Relaxed structures: Ru2GeSi

The outermost plane of Ge on both faces of a (100) film of Ru2GeSi was replaced by Pd, Sn or Pb. The film has 16 atoms in its cell. They relaxed, at the in-plane lattice that an earlier step gave it.

A (100) film of Ru2GeSi, about 10 Å thick, relaxed in PBE:
16
Lattice="4.825 0 0 0 4.8164 0 0 0 21.3554" pbc="T T F"
Ge 2.006 3.249 6.602
Ru 4.433 4.037 6.794
Si 4.4 1.601 7.473
Ru 1.874 0.731 7.67
Ru 3.014 3.051 8.947
Si 0.502 4.013 9.015
Ge 2.915 0.771 9.899
Ru 0.614 1.812 10.061
Ru 4.387 4.22 11.295
Ge 2.086 3.18 11.456
Si 4.499 1.604 12.34
Ru 1.987 0.643 12.408
Ru 3.127 3.139 13.686
Si 0.601 4.009 13.882
Ru 0.568 1.629 14.562
Ge 2.995 0.841 14.753

A (100) film of Ru2GeSi, about 10 Å thick, with Pd for the outermost Ge, relaxed in PBE:
16
Lattice="4.825 0 0 0 4.8164 0 0 0 21.1577" pbc="T T F"
Pd 1.946 2.977 6.326
Ru 4.385 4.266 6.849
Si 4.634 1.826 7.348
Ru 2.008 0.538 7.633
Ru 3.006 3.072 8.758
Si 0.545 4 8.972
Ge 2.975 0.831 9.866
Ru 0.633 1.755 9.962
Ru 4.368 4.163 11.196
Ge 2.026 3.239 11.292
Si 4.456 1.591 12.186
Ru 1.995 0.664 12.4
Ru 2.993 2.947 13.524
Si 0.367 4.234 13.81
Ru 0.616 1.858 14.309
Pd 3.055 0.569 14.831

A (100) film of Ru2GeSi, about 10 Å thick, with Sn for the outermost Ge, relaxed in PBE:
16
Lattice="4.825 0 0 0 4.8164 0 0 0 21.1577" pbc="T T F"
Sn 1.991 3.123 6.153
Ru 4.411 4.16 6.736
Si 4.442 1.686 7.417
Ru 1.889 0.683 7.581
Ru 2.99 3.058 8.832
Si 0.513 3.994 8.931
Ge 2.934 0.771 9.802
Ru 0.619 1.79 9.958
Ru 4.382 4.198 11.199
Ge 2.067 3.179 11.356
Si 4.488 1.586 12.227
Ru 2.01 0.65 12.326
Ru 3.112 3.091 13.576
Si 0.559 4.094 13.741
Ru 0.59 1.752 14.422
Sn 3.01 0.715 15.004

A (100) film of Ru2GeSi, about 10 Å thick, with Pb for the outermost Ge, relaxed in PBE:
16
Lattice="4.825 0 0 0 4.8164 0 0 0 21.1577" pbc="T T F"
Pb 1.993 3.089 5.892
Ru 4.408 4.215 6.786
Si 4.485 1.723 7.456
Ru 1.913 0.634 7.589
Ru 2.981 3.065 8.806
Si 0.53 3.984 8.945
Ge 2.942 0.783 9.814
Ru 0.62 1.773 9.96
Ru 4.381 4.181 11.197
Ge 2.059 3.191 11.344
Si 4.471 1.576 12.212
Ru 2.02 0.656 12.351
Ru 3.088 3.043 13.568
Si 0.515 4.131 13.701
Ru 0.593 1.807 14.372
Pb 3.008 0.68 15.265
